Crystal record: W3NbGeSi7 (P4mm)

This crystal was built from W3MoGeSi7 (P4mm; itself made from WSi2 by substitution) by replacing Mo by Nb.

How was it computed?
PBEsol: plane-wave DFT, gave the structure
PET-MAD-S 1.6: machine-learned potential, relaxed for itself

Computing times, on virtual CPUs of a shared AMD EPYC server
Method | k-points | One run
PBEsol | 9×9×2 | 31 s on 1 CPU
r2SCAN | 9×9×2 | 63 s on 1 CPU
HSE06 | 9×9×2 | 66 s on 4 CPUs
PET-MAD-S 1.6 | n/a | under 1 s on 1 CPU
One run is the wall time to compute the 12-atom cell from scratch, at fixed geometry with those k-points, plus any analysis of its bands, orbitals and charges, which differs between methods.

The resistivity is only the part that phonons cause in a perfect, ordered crystal, by the Boltzmann equation with harmonic phonons and no thermal expansion. In tests, half of 74 compounds measured 1.1 to 2 times r2SCAN's value, or 1.2 to 2.1 times PBEsol's, in part from their defects. A quarter measured more, carbides often several times as much, and a few about a third less than was computed. Spin-orbit coupling is left out, and can matter with W: in tests with Ta, W, Re, Ir and Pt, leaving it out put the resistivity 4 to 36% low. The mean over directions is the inverse of the mean conductivity, and is near a polycrystal's value.

Where are the atoms?
The crystal is tetragonal (P4mm). Its primitive cell in POSCAR format:
W3NbGeSi7
1.0
3.222 0 0
0 3.222 0
0 0 15.9375
Si Ge Nb W
7 1 1 3
Direct
0 0 0.8285
0 0 0.6649
0.5 0.5 0.5819
0.5 0.5 0.4191
0 0 0.3365
0 0 0.1737
0.5 0.5 0.9107
0.5 0.5 0.0858
0 0 0.9969
0.5 0.5 0.7452
0 0 0.5005
0.5 0.5 0.2562

What does the calculation predict?
Property | Method and value
Formation energy (eV/atom) | PBEsol gives −0.440, PET-MAD-S 1.6 gives −0.304
Volume per atom (Å³) | PBEsol gives 13.79, PET-MAD-S 1.6 gives 13.79
Resistivity from phonons at 300 K (mean over directions), in μΩ cm | PBEsol gives 19.9
Bulk modulus (GPa) | PBEsol gives 215, PET-MAD-S 1.6 gives 188

It has no band gap in PBEsol, and the states at the Fermi level are mainly W d and Nb d. It has none in HSE06 either.

What is known of its stability?
At 0 K, PBEsol finds no imaginary vibration in a supercell of 384 atoms.